Computed properties of Sr2BaPbTe4 (P2/m)

This crystal was built from Sr2CaPbTe4 (P2/m) by replacing Ca by Ba.

Method
Structure relaxed by r2SCAN in our DFT code. Also run on that structure: the hybrid HISS+SOC (our DFT code). Relaxed separately: PBEsol (our DFT code) and the machine-learned potential PET-OMAD-S.

Computing times, on virtual CPUs of a shared AMD EPYC server
Method | k-points | One run
r2SCAN (our DFT code) | 4×6×4 | 1.7 min on 1 CPU
PBEsol (our DFT code) | 4×6×4 | 60 s on 1 CPU
r2SCAN+rVV10 (VASP) | 4×6×4 | not given
HSE06 (our DFT code) | 2×3×2 | 60 s on 1 CPU
HISS+SOC (our DFT code) | 2×3×2 | 3.9 min on 2 CPUs
G0W0@PBEsol (VASP) | 2×4×2 | not given
evGW@r2SCAN (VASP) | 2×2×2 | not given
PET-OMAD-S | n/a | under 1 s on 1 CPU
One run is the wall time to compute the 8-atom cell from scratch, at fixed geometry with those k-points, plus any analysis of its bands, orbitals and charges, which differs between methods.

HISS is a doubly range-separated hybrid on PBE, with exact exchange only at middle range.

Properties
Property | Method and value
Band gap (eV) | r2SCAN gives 2.34, PBEsol gives 1.79, HISS+SOC gives 2.11
Formation energy (eV/atom) | r2SCAN gives −1.655, PBEsol gives −1.388, PET-OMAD-S gives −1.370
Volume per atom (Å³) | r2SCAN gives 38.71, PBEsol gives 36.97, PET-OMAD-S gives 37.08
Mean static permittivity | PBEsol gives 20.6
Bulk modulus (GPa) | PBEsol gives 37, PET-OMAD-S gives 36
Harmonic-mean electron mass (m_e) | PBEsol gives 0.377

In r2SCAN the valence edge is mainly Te p. evGW@r2SCAN tends to overestimate gaps. The self-consistent evGW@r2SCAN in the program VASP gives a band gap of 2.88 eV.

Stability
At 0 K, r2SCAN finds no imaginary vibration at the zone centre.

Structure
data_Sr2BaPbTe4
_symmetry_space_group_name_H-M 'P2/m'
_symmetry_Int_Tables_number 10
_cell_length_a 8.273
_cell_length_b 4.782
_cell_length_c 8.302
_cell_angle_alpha 90
_cell_angle_beta 109.45
_cell_angle_gamma 90
loop_
_atom_site_label
_atom_site_fract_x
_atom_site_fract_y
_atom_site_fract_z
Ba1 0 0.5 0.5
Sr1 0 0 0
Sr2 0.5 0.5 0
Te1 0.7396 0 0.2424
Te2 0.2578 0.5 0.2488
Pb1 0.5 0 0.5

Ba has 6 Te at 3.44 Å; Sr has 6 Te at 3.32 to 3.41 Å.